Crystal record: Y6Sn3N2 (I4/mmm)

Y6Sn3N2 was built from La6Sn3O2 (I4/mmm) by replacing O by N, then replacing La by Y.

How was it computed?
VASP relaxed the cell in r2SCAN, with PBE PAW potentials (N, Y_sv, Sn_d), a 520 eV cutoff, Gaussian smearing of 0.1 eV. That geometry also served for the hybrid HSE06 (VASP). A copy was also relaxed with PBEsol (VASP) and the machine-learned potential SevenNet-0.

Computing times, on virtual CPUs of a shared Intel Xeon server
Method | k-points | One run
r2SCAN (VASP) | 6×6×6 | 2.1 min on 12 CPUs
PBEsol (VASP) | 6×6×6 | 99 s on 6 CPUs
MS-B86bl (VASP) | 6×6×6 | 7.2 min on 4 CPUs
HSE06 (VASP) | 6×6×6 | 58 min on 16 CPUs
SevenNet-0 | n/a | under 1 s on 1 CPU
One run is the wall time to compute the 11-atom cell from scratch, at fixed geometry with those k-points, plus any analysis of its bands, orbitals and charges, which differs between methods. HSE06 (VASP) takes its exact exchange from every second k-point along each axis.

HSE06 tends to make a metal's bands too wide and its moments too large, so a GGA is often nearer to measurement. The density of states is a broadened average over interpolated bands, and can be 20% or more from the value at the Fermi level itself.

Where are the atoms?
The crystal is tetragonal (I4/mmm). Its primitive cell in extended XYZ format, in Å:
11
Lattice="0 -4.6939 0 -4.6939 0 0 2.347 -2.347 -12.4146" pbc="T T T"
N -2.347 -2.347 -2.519
N 0 -4.694 -9.896
Sn 0 0 0
Sn -2.347 -2.347 -7.989
Sn 0 -4.694 -4.426
Y -2.347 -2.347 -4.778
Y 0 -4.694 -7.636
Y -2.347 -4.694 -10.308
Y 0 -2.347 -2.107
Y 0 -2.347 -10.308
Y -2.347 -4.694 -2.107

What does the calculation predict?
Method | Formation energy (eV/atom) | Volume per atom (Å³) | Bulk modulus (GPa) | Density of states within 0.4 eV of E_F (states/eV per atom)
r2SCAN | −1.272 | 24.87 | n/a | 0.14
HSE06 | n/a | n/a | n/a | 0.08
PBEsol | −1.161 | 24.06 | n/a | 0.22
SevenNet-0 | −1.111 | 24.99 | 70 | n/a

It has no band gap in r2SCAN, and the states at the Fermi level are mainly Y d and Sn p. It has none in HSE06 either.

What is known of its stability?
At 0 K, SevenNet-0 finds no imaginary vibration in a supercell of 44 atoms.